Nb3ZrCN3 (Pm)

This crystal was derived from Hf3ZrCN3 (Pm; itself made from HfN by substitution) by replacing Hf by Nb.

How was it computed?
Structure relaxed by PBEsol in the program VASP. Relaxed separately: the machine-learned potential SevenNet-0.

Computing times, on virtual CPUs of a shared server
Method | k-points | One run
PBEsol (VASP) | 7×12×7 | 5.3 min on 2 CPUs
SCAN (VASP) | 7×12×7 | 3.7 min on 6 CPUs
SevenNet-0 | n/a | under 1 s on 1 CPU
One run is the wall time to compute the 8-atom cell from scratch, at fixed geometry with those k-points, plus any analysis of its bands, orbitals and charges, which differs between methods.

The density of states is a broadened average over interpolated bands, and can be 20% or more from the value at the Fermi level itself. The formation energy's elemental references include diamond-cubic C.

Where are the atoms?
{"space_group": "Pm (No. 6)", "abc_angstrom": [5.257, 3.03, 5.461], "angles": [90, 90.38, 90], "sites": [["C", "1a", 0.9944, 0, 0.504], ["N", "1a", 0.9943, 0, 0.9971], ["N", "1b", 0.5057, 0.5, 0.9928], ["N", "1b", 0.5043, 0.5, 0.5069], ["Zr", "1a", 0.336, 0, 0.2482], ["Nb", "1b", 0.835, 0.5, 0.2557], ["Nb", "1a", 0.6669, 0, 0.7501], ["Nb", "1b", 0.1633, 0.5, 0.7453]]}

What does the calculation predict?
Method | Formation energy (eV/atom) | Volume per atom (Å³) | Bulk modulus (GPa) | Density of states at E_F (states/eV per atom)
PBEsol | −1.294 | 10.87 | n/a | 0.38
SevenNet-0 | −1.052 | 11.38 | 290 | n/a

It has no band gap in PBEsol, and the states at the Fermi level are mainly Nb d.

What is known of its stability?
At 0 K, SevenNet-0 finds no imaginary vibration in a supercell of 64 atoms.